Relaxed structures: MoVS3Se

One point defect at a time was put into MoVS3Se: S vacancy (site 3 of 3); V vacancy; Se vacancy. The perfect cell has 24 atoms. Its lattice was held, and the atoms relaxed.

A neutral S vacancy (site 3 of 3) in MoVS3Se (P3m1), 24-atom cell, spin-polarized, relaxed in PBE+D3(BJ) (GPAW):
{"group": "P3m1", "cell": {"a": 6.363, "c": 11.917}, "sites": [["Mo", "1c", "2/3", "1/3", 0.243], ["Mo", "3d", 0.1642, 0.3285, 0.242], ["S", "1c", "2/3", "1/3", 0.6288], ["S", "1c", "2/3", "1/3", 0.8766], ["S", "3d", 0.1666, 0.3333, 0.6287], ["S", "3d", 0.1666, 0.3333, 0.8763], ["S", "3d", 0.5008, 0.0017, 0.1145], ["Se", "1a", 0, 0, 0.3856], ["Se", "3d", 0.0058, 0.5029, 0.386], ["V", "1a", 0, 0, 0.7528], ["V", "3d", 0.0001, 0.5001, 0.7524]]}

A neutral V vacancy in MoVS3Se (P3m1), 24-atom cell, spin-polarized, relaxed in PBE+D3(BJ) (GPAW):
{"group": "P3m1", "cell": {"a": 6.363, "c": 11.917}, "sites": [["Mo", "1c", "2/3", "1/3", 0.2418], ["Mo", "3d", 0.1667, 0.3334, 0.2416], ["S", "1a", 0, 0, 0.1129], ["S", "1c", "2/3", "1/3", 0.6309], ["S", "1c", "2/3", "1/3", 0.8741], ["S", "3d", 0.174, 0.3479, 0.6288], ["S", "3d", 0.1765, 0.353, 0.8777], ["S", "3d", 0.5004, 0.0007, 0.1132], ["Se", "1a", 0, 0, 0.3864], ["Se", "3d", 0.5001, 0.0003, 0.3864], ["V", "3d", 0.0101, 0.5051, 0.7527]]}

A neutral Se vacancy in MoVS3Se (P3m1), 24-atom cell, spin-polarized, relaxed in PBE+D3(BJ) (GPAW):
{"group": "P3m1", "cell": {"a": 6.363, "c": 11.917}, "sites": [["Mo", "1c", "2/3", "1/3", 0.2418], ["Mo", "3d", 0.1624, 0.3248, 0.2425], ["S", "1a", 0, 0, 0.1128], ["S", "1c", "2/3", "1/3", 0.6283], ["S", "1c", "2/3", "1/3", 0.8759], ["S", "3d", 0.0072, 0.5036, 0.1149], ["S", "3d", 0.1666, 0.3332, 0.8759], ["S", "3d", 0.1668, 0.3335, 0.6282], ["Se", "3d", 0.5008, 0.0016, 0.3867], ["V", "1a", 0, 0, 0.752], ["V", "3d", 0.0002, 0.5001, 0.7526]]}
